Relaxed structures from a DFT study of interstitial Mg in C (Fd-3m)

They can include metastable forms and reference structures, such as a clean host or a free molecule. Learned potentials proposed many of the starting structures, and made any amorphous part.

A periodic cell (C128Mg, charge -1, net moment 1 μB), relaxed in r2SCAN:
129
Lattice="7.1195 -7.1195 0 7.1195 0 7.1195 0 -7.1195 7.1195" pbc="T T T"
C 6.676 -5.804 1.352
C 4.889 -4.024 1.356
C 3.091 -2.265 1.356
C 1.319 -0.494 1.359
C 5.783 -6.688 2.235
C 3.993 -4.913 2.244
C 7.531 -8.508 2.252
C 2.181 -3.16 2.256
C 6.679 -7.569 3.126
C 4.89 -5.802 3.126
C 8.46 -5.805 3.126
C 3.096 -4.029 3.135
C 6.677 -4.026 3.127
C 4.888 -2.254 3.125
C 3.072 -0.514 3.119
C 1.276 -2.29 3.171
C 9.312 -8.501 4.024
C 5.815 -8.429 4.017
C 3.998 -6.689 4.015
C 7.572 -6.685 4.016
C 2.204 -4.902 4.032
C 5.782 -4.914 4.013
C 3.994 -3.138 4.016
C 7.59 -10.196 4.284
C 4.898 -7.575 4.901
C 8.466 -7.566 4.922
C 3.104 -5.806 4.905
C 6.677 -5.801 4.901
C 10.21 -5.819 4.925
C 4.888 -4.028 4.899
C 8.466 -4.027 4.899
C 6.679 -2.253 4.898
C 3.112 -2.248 4.912
C 4.904 -0.483 4.891
C 1.382 -4.017 5.001
C 6.763 -9.2 5.052
C 9.368 -10.251 5.834
C 4.008 -8.471 5.799
C 11.124 -8.47 5.787
C 2.226 -6.705 5.802
C 5.784 -6.689 5.791
C 9.343 -6.699 5.792
C 3.993 -4.917 5.786
C 7.567 -4.915 5.785
C 5.78 -3.138 5.781
C 7.614 -12.063 5.863
C 5.842 -10.09 5.882
C 7.612 -8.38 5.865
C 6.681 -11.129 6.712
C 4.891 -9.336 6.722
C 8.474 -9.343 6.721
C 3.112 -7.594 6.681
C 6.683 -7.555 6.71
C 10.24 -7.582 6.689
C 1.355 -5.813 6.728
C 4.883 -5.814 6.663
C 8.455 -5.803 6.683
C 12.003 -5.822 6.727
C 3.108 -4.024 6.684
C 6.669 -4.032 6.664
C 10.226 -4.041 6.701
C 8.462 -2.262 6.675
C 4.888 -2.244 6.666
C 6.683 -0.501 6.707
C 11.091 -10.253 7.532
C 5.762 -4.926 7.531
C 7.564 -13.833 7.596
C 5.78 -12.027 7.587
C 9.339 -12.047 7.581
C 3.993 -10.261 7.586
C 7.573 -10.248 7.599
C 2.215 -8.491 7.577
C 5.778 -8.471 7.587
C 9.351 -8.465 7.594
C 12.901 -8.483 7.567
C 3.993 -6.708 7.562
C 7.559 -6.691 7.568
C 11.129 -6.706 7.595
C 9.325 -4.909 7.588
C 7.558 -3.144 7.556
C 4.893 -7.617 8.443
C 3.08 -5.813 8.437
C 6.663 -5.842 8.414
C 4.822 -4.025 8.366
C 6.651 -2.255 8.427
C 8.464 -11.145 8.476
C 6.677 -9.361 8.478
C 10.235 -9.358 8.459
C 8.452 -7.575 8.475
C 12.015 -7.581 8.46
C 10.226 -5.803 8.475
C 8.432 -4.042 8.457
C 12.809 -10.258 9.194
C 9.323 -13.834 9.35
C 11.083 -12.063 9.285
C 3.986 -8.499 9.349
C 11.122 -8.444 9.329
C 5.762 -6.733 9.302
C 7.521 -4.947 9.29
C 7.567 -12.034 9.359
C 5.781 -10.256 9.36
C 9.357 -10.256 9.361
C 7.566 -8.472 9.365
C 9.33 -6.679 9.367
C 6.434 -4.184 9.859
C 4.779 -5.926 10.02
C 10.265 -11.153 10.239
C 8.467 -9.368 10.247
C 12.01 -9.309 10.165
C 6.672 -7.583 10.245
C 10.232 -7.576 10.242
C 8.422 -5.79 10.256
C 11.074 -13.875 11.066
C 9.357 -12.032 11.135
C 13.521 -10.952 11.131
C 7.571 -10.258 11.132
C 11.17 -10.178 11.082
C 5.787 -8.482 11.126
C 9.365 -8.489 11.138
C 7.59 -6.715 11.159
Mg 12.309 -12.44 11.689
C 12.374 -10.61 11.802
C 10.262 -9.369 12.015
C 8.484 -7.615 12.017
C 6.871 -5.92 12.16
C 9.362 -10.267 12.907
C 7.575 -8.493 12.911
C 12.964 -13.86 12.963
C 11.022 -12.114 13.038
